Triclinic BiSb3Ge2O10 from first principles

BiSb3Ge2O10 was built from Bi2GeO5 (Cmc21) by replacing 75% of the Bi by Sb in an ordered pattern.

r2SCAN: meta-GGA DFT (our DFT code), gave the structure
HSE06: hybrid DFT (VASP), at the r2SCAN geometry
PBEsol: plane-wave DFT (our DFT code), relaxed for itself

Computing times, on virtual CPUs of a shared AMD EPYC server
Method | k-points | One run
r2SCAN (our DFT code) | 5×5×5 | 3.4 min on 2 CPUs
PBEsol (our DFT code) | 5×5×5 | 3.7 min on 1 CPU
r2SCAN+D3(BJ) (our DFT code) | 5×5×5 | 4.2 min on 1 CPU
DD-PBE0 (VASP) | 3×3×3 | not given
HSE06 (VASP) | 3×3×3 | not given
One run is the wall time to compute the 16-atom cell from scratch, at fixed geometry with those k-points, plus any analysis of its bands, orbitals and charges, which differs between methods. One run of DD-PBE0 (VASP) leaves out the run for its permittivity.

Spin-orbit coupling is left out of the properties listed below, though the crystal holds Bi and Sb.

The crystal is triclinic (P1). Its primitive cell in fractional coordinates:
a, b, c = 8.654, 8.62, 5.525 Å; α, β, γ = 94.82°, 94.81°, 34.96°
O 0.4581 0.5773 0.2512
O 0.5807 0.4453 0.7426
O 0.1865 0.9812 0.6278
O 0.7455 0.0671 0.0491
O 0.0689 0.7451 0.5379
O 0.9748 0.1938 0.1155
O 0.3039 0.144 0.331
O 0.7538 0.7917 0.7099
O 0.815 0.7291 0.2191
O 0.1527 0.2977 0.8457
Ge 0.3035 0.6989 0.537
Ge 0.6925 0.3073 0.0337
Sb 0.3398 0.9755 0.0063
Sb 0.6513 0.0212 0.4559
Sb 0.0314 0.6371 0.9618
Bi 0.9416 0.3876 0.5011

Property | Method and value
Band gap (eV) | r2SCAN gives 3.12, HSE06 gives 3.84, PBEsol gives 2.32
Formation energy (eV/atom) | r2SCAN gives −1.516, PBEsol gives −1.454
Volume per atom (Å³) | r2SCAN gives 14.70, PBEsol gives 14.42
Mean static permittivity | r2SCAN gives 22.0, PBEsol gives 24.9

In r2SCAN the gap is indirect; the valence edge is mainly O p and Sb s.

At 0 K, r2SCAN finds no imaginary vibration at the zone centre.